Relaxed structures: CuInCrS4

One point defect at a time was put into CuInCrS4: Cu-on-Cr antisite; In vacancy; Cr interstitial. The perfect cell has 28 atoms. Its lattice was held, and the atoms relaxed.

CuInCrS4 (Imma), spin-polarized, relaxed in PBEsol:
{"group": "Imma", "cell": {"a": 7.006, "b": 7.157, "c": 10.191}, "sites": [["Cr", "4c", 0.25, 0.25, 0.25], ["Cu", "4e", 0, 0.25, 0.6259], ["In", "4a", 0, 0, 0], ["S", "8h", 0, 0.0215, 0.2552], ["S", "8i", 0.2413, 0.25, 0.4803]]}

A neutral Cu-on-Cr antisite in CuInCrS4 (Imma), 28-atom cell, spin-polarized, relaxed in PBEsol:
{"group": "P2/m", "cell": {"a": 7.006, "b": 7.157, "c": 10.191, "beta": 90.0}, "sites": [["Cr", "1a", 0, 0, 0], ["Cr", "1f", 0, 0.5, 0.5], ["Cr", "1h", 0.5, 0.5, 0.5], ["Cu", "1d", 0.5, 0, 0], ["Cu", "2m", 0.2508, 0, 0.6258], ["Cu", "2n", 0.2468, 0.5, 0.8754], ["In", "4o", 0.2538, 0.2491, 0.2488], ["S", "2m", 0.0069, 0, 0.7692], ["S", "2m", 0.4893, 0, 0.7732], ["S", "2n", 0.0053, 0.5, 0.7293], ["S", "2n", 0.489, 0.5, 0.73], ["S", "4o", 0.2392, 0.2325, 0.9939], ["S", "4o", 0.2512, 0.2705, 0.505]]}

A neutral In vacancy in CuInCrS4 (Imma), 28-atom cell, spin-polarized, relaxed in PBEsol:
{"group": "P2/m", "cell": {"a": 7.157, "b": 7.006, "c": 10.191, "beta": 90.0}, "sites": [["Cr", "4o", 0.2633, 0.2442, 0.2372], ["Cu", "2m", 0.2515, 0, 0.626], ["Cu", "2n", 0.2398, 0.5, 0.8833], ["In", "1a", 0, 0, 0], ["In", "1f", 0, 0.5, 0.5], ["In", "1h", 0.5, 0.5, 0.5], ["S", "2m", 0.0253, 0, 0.254], ["S", "2m", 0.4741, 0, 0.2622], ["S", "2n", 0.0324, 0.5, 0.2415], ["S", "2n", 0.484, 0.5, 0.2418], ["S", "4o", 0.2501, 0.2425, 0.4777], ["S", "4o", 0.2679, 0.25, 0.0183]]}

A neutral In vacancy in CuInCrS4 (Imma), 28-atom cell, spin-polarized, relaxed in r2SCAN:
{"group": "P2/m", "cell": {"a": 7.283, "b": 7.107, "c": 10.265, "beta": 90.0}, "sites": [["Cr", "4o", 0.2597, 0.2468, 0.242], ["Cu", "2m", 0.2533, 0, 0.6303], ["Cu", "2n", 0.2427, 0.5, 0.8836], ["In", "1a", 0, 0, 0], ["In", "1f", 0, 0.5, 0.5], ["In", "1h", 0.5, 0.5, 0.5], ["S", "2m", 0.0242, 0, 0.2512], ["S", "2m", 0.4762, 0, 0.2591], ["S", "2n", 0.0283, 0.5, 0.2442], ["S", "2n", 0.4846, 0.5, 0.2458], ["S", "4o", 0.2501, 0.245, 0.4829], ["S", "4o", 0.2621, 0.2503, 0.0163]]}

A neutral Cr interstitial in CuInCrS4 (Imma), 28-atom cell, spin-polarized, relaxed in PBEsol:
{"group": "P2/m", "cell": {"a": 7.157, "b": 7.006, "c": 10.191, "beta": 90.0}, "sites": [["Cr", "1f", 0, 0.5, 0.5], ["Cr", "4o", 0.2409, 0.2461, 0.7539], ["Cu", "2m", 0.2552, 0, 0.1303], ["Cu", "2n", 0.2902, 0.5, 0.36], ["In", "1b", 0, 0.5, 0], ["In", "1c", 0, 0, 0.5], ["In", "1e", 0.5, 0.5, 0], ["In", "1g", 0.5, 0, 0.5], ["S", "2m", 0.0135, 0, 0.7506], ["S", "2m", 0.4725, 0, 0.7487], ["S", "2n", 0.009, 0.5, 0.7351], ["S", "2n", 0.4571, 0.5, 0.7527], ["S", "4o", 0.2444, 0.2666, 0.5174], ["S", "4o", 0.2467, 0.2417, 0.9839]]}

A neutral Cr interstitial in CuInCrS4 (Imma), 28-atom cell, spin-polarized, relaxed in r2SCAN:
{"group": "P2/m", "cell": {"a": 7.283, "b": 7.107, "c": 10.265, "beta": 90.0}, "sites": [["Cr", "1f", 0, 0.5, 0.5], ["Cr", "4o", 0.2422, 0.2471, 0.7525], ["Cu", "2m", 0.251, 0, 0.1285], ["Cu", "2n", 0.291, 0.5, 0.3583], ["In", "1b", 0, 0.5, 0], ["In", "1c", 0, 0, 0.5], ["In", "1e", 0.5, 0.5, 0], ["In", "1g", 0.5, 0, 0.5], ["S", "2m", 0.0151, 0, 0.7489], ["S", "2m", 0.4752, 0, 0.7462], ["S", "2n", 0.0094, 0.5, 0.7366], ["S", "2n", 0.4592, 0.5, 0.7538], ["S", "4o", 0.2434, 0.2638, 0.5134], ["S", "4o", 0.2465, 0.246, 0.9861]]}
